Relaxed structures: SnGe5Se5Te

One point defect at a time was put into SnGe5Se5Te: Sn vacancy; Te vacancy; Ge-on-Te antisite. The perfect cell has 48 atoms. Its lattice was held, and the atoms relaxed.

SnGe5Se5Te (P3m1), relaxed in PBEsol:
{"group": "P3m1", "cell": {"a": 4.005, "c": 20.092}, "sites": [["Ge", "1a", 0, 0, 0.5156], ["Ge", "1a", 0, 0, 0.9935], ["Ge", "1b", "1/3", "2/3", 0.1732], ["Ge", "1b", "1/3", "2/3", 0.6746], ["Ge", "1c", "2/3", "1/3", 0.8342], ["Se", "1a", 0, 0, 0.2404], ["Se", "1a", 0, 0, 0.7424], ["Se", "1b", "1/3", "2/3", 0.4245], ["Se", "1b", "1/3", "2/3", 0.9017], ["Se", "1c", "2/3", "1/3", 0.5832], ["Sn", "1c", "2/3", "1/3", 0.3442], ["Te", "1c", "2/3", "1/3", 0.0726]]}

A neutral Sn vacancy in SnGe5Se5Te (P3m1), 48-atom cell, relaxed in PBEsol:
{"group": "P3m1", "cell": {"a": 8.01, "c": 20.092}, "sites": [["Ge", "1a", 0, 0, 0.1707], ["Ge", "1b", "1/3", "2/3", 0.0076], ["Ge", "1b", "1/3", "2/3", 0.5029], ["Ge", "1c", "2/3", "1/3", 0.3363], ["Ge", "1c", "2/3", "1/3", 0.8242], ["Ge", "3d", 0.0035, 0.5017, 0.1668], ["Ge", "3d", 0.1632, 0.3265, 0.8232], ["Ge", "3d", 0.1654, 0.3307, 0.3263], ["Ge", "3d", 0.3339, 0.167, 0.4851], ["Ge", "3d", 0.3369, 0.1685, 0.0056], ["Se", "1a", 0, 0, 0.4157], ["Se", "1b", "1/3", "2/3", 0.2571], ["Se", "1b", "1/3", "2/3", 0.7562], ["Se", "1c", "2/3", "1/3", 0.0975], ["Se", "1c", "2/3", "1/3", 0.5748], ["Se", "3d", 0.1671, 0.3343, 0.5758], ["Se", "3d", 0.1682, 0.3364, 0.0979], ["Se", "3d", 0.3271, 0.1636, 0.2574], ["Se", "3d", 0.3323, 0.1662, 0.7568], ["Se", "3d", 0.5042, 0.0084, 0.4163], ["Sn", "3d", 0.0033, 0.5016, 0.6537], ["Te", "1a", 0, 0, 0.926], ["Te", "3d", 0.0004, 0.5002, 0.9266]]}

A neutral Te vacancy in SnGe5Se5Te (P3m1), 48-atom cell, relaxed in PBEsol:
47
Lattice="8.0098 0 0 -4.0049 6.9367 0 0 0 20.0919" pbc="T T T"
Ge -0.011 0.804 0.095
Ge 3.932 0.105 0.16
Ge -1.612 3.407 0.192
Ge 1.551 3.384 0.18
Se 1.953 1.078 1.821
Se 6.1 1.087 1.849
Se 0.009 4.559 1.91
Se 4.001 4.638 1.887
Ge 2.196 5.832 3.349
Ge 3.984 2.552 3.413
Ge -2.214 5.822 3.357
Ge -0.065 2.427 3.473
Se 2.053 3.392 5.049
Se 5.995 3.386 5.034
Se 0.006 6.898 5.125
Se 4.014 6.862 5.073
Ge 2.145 1.218 6.554
Ge 5.85 1.205 6.57
Ge -0.02 4.804 6.648
Ge 3.938 4.756 6.683
Se 0.011 2.239 8.308
Se 4.016 2.232 8.286
Se -1.976 5.683 8.269
Se 2.008 5.68 8.259
Ge -1.888 3.49 9.754
Ge 1.877 3.478 9.775
Ge -0.009 0.125 9.855
Ge 3.948 0.107 9.874
Se 1.997 1.047 11.449
Se 6.044 1.052 11.466
Se 0.014 4.496 11.457
Se 4.021 4.515 11.558
Sn -2.068 5.744 13.23
Sn 2.067 5.75 13.189
Sn -0.03 2.344 13.347
Sn 4.008 2.321 13.335
Se 4.025 6.813 15.123
Se 5.983 3.34 15.152
Se 2.059 3.353 15.168
Se 0.012 6.836 15.368
Ge 2.14 1.157 16.678
Ge 5.861 1.158 16.729
Ge 3.947 4.705 16.709
Ge -0.003 4.705 16.991
Te 4.016 2.295 18.574
Te -2.024 5.71 18.624
Te 2.033 5.709 18.618

A neutral Ge-on-Te antisite in SnGe5Se5Te (P3m1), 48-atom cell, relaxed in PBEsol:
{"group": "P3m1", "cell": {"a": 8.01, "c": 20.092}, "sites": [["Ge", "1a", 0, 0, 0.1633], ["Ge", "1a", 0, 0, 0.9202], ["Ge", "1b", "1/3", "2/3", 0.0068], ["Ge", "1b", "1/3", "2/3", 0.4856], ["Ge", "1c", "2/3", "1/3", 0.3249], ["Ge", "1c", "2/3", "1/3", 0.8271], ["Ge", "3d", 0.1579, 0.3158, 0.8337], ["Ge", "3d", 0.1683, 0.3366, 0.3254], ["Ge", "3d", 0.3022, 0.1511, 0.9961], ["Ge", "3d", 0.3329, 0.1664, 0.4869], ["Ge", "3d", 0.5046, 0.0091, 0.1628], ["Se", "1a", 0, 0, 0.419], ["Se", "1b", "1/3", "2/3", 0.2583], ["Se", "1b", "1/3", "2/3", 0.7604], ["Se", "1c", "2/3", "1/3", 0.0949], ["Se", "1c", "2/3", "1/3", 0.5791], ["Se", "3d", 0.0001, 0.5001, 0.4177], ["Se", "3d", 0.1662, 0.3324, 0.0961], ["Se", "3d", 0.167, 0.3339, 0.5777], ["Se", "3d", 0.334, 0.167, 0.7597], ["Se", "3d", 0.3341, 0.167, 0.2571], ["Sn", "1a", 0, 0, 0.657], ["Sn", "3d", 0.004, 0.502, 0.6609], ["Te", "3d", 0.5002, 0.0003, 0.927]]}
